Relaxed structures: Sc4In2AlN7

One point defect at a time was put into Sc4In2AlN7: N vacancy (site 7 of 7); Sc vacancy (site 1 of 4). The perfect cell has 42 atoms. Its lattice was held, and the atoms relaxed.

Sc4In2AlN7 (Cm), relaxed in r2SCAN+rVV10:
{"group": "Cm", "cell": {"a": 13.827, "b": 3.178, "c": 7.754, "beta": 112.28}, "sites": [["Al", "2a", 0.2873, 0, 0.8569], ["In", "2a", 0.0715, 0.5, 0.711], ["In", "2a", 0.2154, 0.5, 0.1442], ["N", "2a", 0.0684, 0.5, 0.218], ["N", "2a", 0.1515, 0, 0.9226], ["N", "2a", 0.2206, 0.5, 0.653], ["N", "2a", 0.2886, 0, 0.3689], ["N", "2a", 0.3548, 0.5, 0.0543], ["N", "2a", 0.4233, 0, 0.7935], ["N", "2a", 0.4952, 0.5, 0.4874], ["Sc", "2a", 0.1438, 0, 0.434], ["Sc", "2a", 0.3566, 0.5, 0.5763], ["Sc", "2a", 0.4259, 0, 0.2804], ["Sc", "2a", 0.4973, 0.5, 0.9994]]}

A neutral N vacancy (site 7 of 7) in Sc4In2AlN7 (Cm), 42-atom cell, relaxed in r2SCAN:
41
Lattice="-2.9314 0 7.1983 -6.9283 -4.7744 0.0137 6.9283 -4.7744 -0.0137" pbc="T T T"
Sc 0.046 -9.463 0.069
Sc 0.046 -3.269 0.069
N -2.35 -6.366 0.564
N 4.591 -4.762 0.569
N -2.337 -3.195 0.582
Al -4.428 -6.366 1.032
Al 2.548 -4.84 0.996
Al -4.38 -3.118 1.009
N 0.451 -7.953 1.497
N 0.451 -4.779 1.497
N 0.447 -1.591 1.469
In -1.852 -7.944 2.092
In -1.852 -4.788 2.092
In -1.843 -1.591 2.088
N 2.845 -6.366 2.479
N -4.091 -4.781 2.504
N 2.837 -3.177 2.49
Sc 0.735 -6.366 3.043
Sc -6.195 -4.775 3.043
Sc 0.734 -3.182 3.029
N -1.447 -6.366 3.688
N -8.396 -4.794 3.724
N -1.468 -3.163 3.71
Sc 3.234 -4.681 3.984
Sc -3.694 -3.276 3.997
Sc -3.651 -6.366 4.12
N 1.079 -4.759 4.535
N -5.849 -3.198 4.548
N -5.874 -6.366 4.572
Sc -1.071 -7.953 5.194
Sc -1.071 -4.779 5.194
Sc -0.977 -1.591 5.161
N -3.248 -7.969 5.637
N -3.248 -4.763 5.637
In 1.676 -6.366 6.093
In -5.495 -4.761 6.182
In 1.434 -3.196 6.169
N -0.731 -6.366 6.81
N -7.714 -4.791 6.803
N -0.786 -3.166 6.789
Sc -2.897 -6.366 7.192

A neutral N vacancy (site 7 of 7) in Sc4In2AlN7 (Cm), 42-atom cell, relaxed in PBEsol:
41
Lattice="-2.9195 0 7.1621 -6.8966 -4.7558 0.015 6.8966 -4.7558 -0.015" pbc="T T T"
Sc 0.035 -9.425 0.067
Sc 0.035 -3.258 0.067
N -2.338 -6.341 0.561
N 4.571 -4.742 0.564
N -2.325 -3.184 0.579
Al -4.411 -6.341 1.031
Al 2.53 -4.812 0.99
Al -4.367 -3.114 1.005
N 0.45 -7.922 1.486
N 0.45 -4.76 1.486
N 0.44 -1.585 1.458
In -1.836 -7.913 2.089
In -1.836 -4.769 2.089
In -1.83 -1.585 2.084
N 2.831 -6.341 2.479
N -4.076 -4.763 2.498
N 2.82 -3.163 2.482
Sc 0.73 -6.341 3.028
Sc -6.173 -4.757 3.031
Sc 0.724 -3.169 3.016
N -1.436 -6.341 3.681
N -8.354 -4.777 3.722
N -1.457 -3.15 3.706
Sc 3.221 -4.662 3.958
Sc -3.675 -3.264 3.973
Sc -3.633 -6.341 4.098
N -5.851 -6.341 4.537
N 1.073 -4.741 4.498
N -5.823 -3.186 4.513
Sc -0.973 -1.585 5.142
Sc -1.064 -7.919 5.173
Sc -1.064 -4.763 5.173
N -3.228 -7.936 5.605
N -3.228 -4.746 5.605
In 1.683 -6.341 6.05
In -5.469 -4.742 6.142
In 1.427 -3.184 6.127
N -0.733 -6.341 6.77
N -7.689 -4.772 6.769
N -0.792 -3.154 6.753
Sc -2.891 -6.341 7.153

A neutral N vacancy (site 7 of 7) in Sc4In2AlN7 (Cm), 42-atom cell, relaxed in r2SCAN+rVV10:
41
Lattice="-2.9253 0 7.1815 -6.9137 -4.7663 0.0137 6.9137 -4.7663 -0.0137" pbc="T T T"
Sc 0.038 -9.449 0.067
Sc 0.038 -3.261 0.067
N -2.339 -6.355 0.562
N 4.586 -4.754 0.565
N -2.328 -3.189 0.579
Al -4.418 -6.355 1.03
Al 2.542 -4.825 0.995
Al -4.372 -3.119 1.008
N 0.45 -7.939 1.494
N 0.45 -4.771 1.494
N 0.444 -1.589 1.466
In -1.845 -7.93 2.088
In -1.845 -4.78 2.088
In -1.837 -1.589 2.084
N 2.841 -6.355 2.475
N -4.082 -4.772 2.494
N 2.832 -3.172 2.481
Sc 0.733 -6.355 3.036
Sc -6.184 -4.767 3.037
Sc 0.73 -3.177 3.023
N -1.443 -6.355 3.68
N -8.377 -4.786 3.716
N -1.463 -3.158 3.702
Sc 3.229 -4.676 3.975
Sc -3.685 -3.268 3.989
Sc -3.644 -6.355 4.107
N 1.078 -4.752 4.524
N -5.836 -3.192 4.538
N -5.861 -6.355 4.56
Sc -1.068 -7.939 5.185
Sc -1.068 -4.772 5.185
Sc -0.979 -1.589 5.153
N -3.242 -7.956 5.622
N -3.242 -4.755 5.622
In 1.666 -6.355 6.079
In -5.483 -4.754 6.166
In 1.431 -3.19 6.152
N -0.727 -6.355 6.793
N -7.698 -4.783 6.788
N -0.784 -3.161 6.775
Sc -2.896 -6.355 7.176

A neutral Sc vacancy (site 1 of 4) in Sc4In2AlN7 (Cm), 42-atom cell, spin-polarized, relaxed in r2SCAN:
41
Lattice="-2.9314 0 7.1983 -6.9283 -4.7744 0.0137 6.9283 -4.7744 -0.0137" pbc="T T T"
N 4.609 -4.781 0.532
N -2.32 -3.177 0.546
N -2.541 -6.366 0.607
Al 2.48 -4.787 1.015
Al -4.448 -3.17 1.028
Al -4.439 -6.366 1.107
N 0.476 -1.591 1.494
N 0.497 -8.048 1.565
N 0.497 -4.684 1.565
In -1.81 -7.917 2.043
In -1.81 -4.815 2.043
In -1.822 -1.591 2.075
N 2.85 -6.366 2.465
N -4.079 -4.768 2.505
N 2.85 -3.19 2.492
Sc 0.719 -6.366 2.936
Sc -6.188 -4.778 3.088
Sc 0.741 -3.179 3.075
N -1.44 -6.366 3.685
N -8.356 -4.781 3.689
N -1.428 -3.177 3.675
Sc 3.281 -4.771 4.029
Sc -3.647 -3.186 4.043
Sc -3.62 -6.366 4.186
N 1.071 -4.782 4.548
N -5.842 -6.366 4.589
N -5.858 -3.175 4.561
Sc -1.109 -7.955 5.2
Sc -1.109 -4.777 5.2
Sc -1.095 -1.591 5.21
N -3.253 -8.056 5.528
N -3.253 -4.676 5.528
N -3.23 -1.591 5.624
In 1.511 -6.366 6.098
In -5.439 -4.806 6.199
In 1.489 -3.152 6.186
N -7.713 -4.731 6.791
N -0.785 -3.227 6.777
N -0.644 -6.366 6.861
Sc -2.892 -9.472 7.194
Sc -2.892 -3.26 7.194

A neutral Sc vacancy (site 1 of 4) in Sc4In2AlN7 (Cm), 42-atom cell, spin-polarized, relaxed in r2SCAN+rVV10:
41
Lattice="-2.9253 0 7.1815 -6.9137 -4.7663 0.0137 6.9137 -4.7663 -0.0137" pbc="T T T"
N 4.6 -4.773 0.53
N -2.314 -3.171 0.544
N -2.53 -6.355 0.605
Al 2.476 -4.777 1.013
Al -4.438 -3.167 1.027
Al -4.431 -6.355 1.098
N 0.472 -1.589 1.49
N 0.495 -8.032 1.559
N 0.495 -4.678 1.559
In -1.803 -7.903 2.038
In -1.803 -4.807 2.038
In -1.816 -1.589 2.071
N 2.845 -6.355 2.46
N -4.069 -4.759 2.499
N 2.844 -3.185 2.485
Sc 0.715 -6.355 2.931
Sc -6.176 -4.77 3.081
Sc 0.738 -3.174 3.068
N -1.436 -6.355 3.678
N -8.338 -4.772 3.681
N -1.424 -3.172 3.668
Sc 3.275 -4.764 4.019
Sc -3.639 -3.18 4.033
Sc -3.612 -6.355 4.173
N 1.068 -4.774 4.537
N -5.83 -6.355 4.576
N -5.845 -3.17 4.551
Sc -1.106 -7.94 5.191
Sc -1.106 -4.77 5.191
Sc -1.091 -1.589 5.2
N -3.246 -8.04 5.517
N -3.246 -4.67 5.517
N -3.224 -1.589 5.611
In 1.506 -6.355 6.084
In -5.426 -4.798 6.184
In 1.488 -3.145 6.17
N -0.646 -6.355 6.844
N -7.695 -4.726 6.778
N -0.781 -3.217 6.764
Sc -2.892 -9.457 7.177
Sc -2.892 -3.253 7.177
